Computed properties of MnGeI4 (C2/m)

This crystal was built from MnGeCl4 (C2/m) by replacing Cl by I.

The geometry is from r2SCAN+rVV10 (our DFT code, 500 eV cutoff) under symmetry constraints. Single-point runs followed with the hybrid HSE06 (our DFT code) and the hybrid r2SCANh (our DFT code). Values from rVV10 (our DFT code) follow a separate relaxation.

Computing times, on virtual CPUs of a shared AMD EPYC server
Method | k-points | One run
r2SCAN+rVV10 (our DFT code) | 7×7×4 | 72 s on 2 CPUs
r2SCAN+rVV10 (VASP) | 7×7×4 | not given
rVV10 (our DFT code) | 7×7×4 | 2 min on 1 CPU
r2SCAN+rVV10 (our DFT code, second run) | 7×7×4 | 58 s on 2 CPUs
HSE06 (our DFT code) | 4×4×2 | 97 s on 2 CPUs
r2SCANh (our DFT code) | 4×4×2 | 2.5 min on 2 CPUs
PBEsol+DMFT (w2dynamics) | 8×6×8 | not given
One run is the wall time to compute the 6-atom cell from scratch, at fixed geometry with those k-points, plus any analysis of its bands, orbitals and charges, which differs between methods. DMFT's k-points and times are for primitive cells, which can have fewer atoms, and one run covers its bands and all the iterations of its loop.

Spin-orbit coupling is left out of the properties listed below, though the crystal holds I. The formation energy's elemental references include the I2 molecule and antiferromagnetic fcc Mn. r2SCANh is a global hybrid on r2SCAN. Bulk MnGeI4 was computed with parallel spins. At its relaxed geometry under rVV10, the lower of two antiparallel starts ends within 15 meV per magnetic atom, so the true order is left open.

Monoclinic, C2/m (No. 12), with a = 13.945 Å, b = 4.164 Å, c = 7.265 Å, β = 100.0°
I 4i (0.1248, 0, 0.365), 4i (0.3782, 0, 0.119)
Mn 2a (0, 0, 0)
Ge 2d (0, 1/2, 1/2)

Mn has 6 I at 2.91 Å; Ge has 6 I at 2.98 to 2.99 Å.

At 0 K, rVV10 finds no imaginary vibration at the zone centre.

Property | r2SCAN+rVV10 | HSE06 | rVV10 | r2SCANh
Band gap (eV) | 2.12 | 2.90 | 1.22 | 2.98
Formation energy (eV/atom) | −0.840 | n/a | −0.721 | n/a
Spin moment per atom (μB) | 0.83 | 0.83 | 0.83 | 0.83
Volume per atom (Å³) | 34.62 | n/a | 35.15 | n/a
Bulk modulus (GPa) | 19 | n/a | 20 | n/a
Harmonic-mean hole mass (m_e) | 0.72 | n/a | n/a | n/a

In r2SCAN+rVV10 the valence edge is mainly I p; the conduction edge is mainly Mn d. r2SCAN-L in the program VASP has no result, as it failed a test of convergence. Dynamical mean-field theory (PBEsol+DMFT in w2dynamics; U = 6.8 eV and J = 0.76 eV on Mn d; a static U of 3 eV on I p) describes the paramagnet at 600 K. Such results depend on U and J, and a gap is typically 0.6 eV off. The paramagnet is an insulator, whose states are 11% Mn d just below the gap and 0% just above. It has a gap of about 2.7 eV and unscreened d moments of up to 4.9 μB.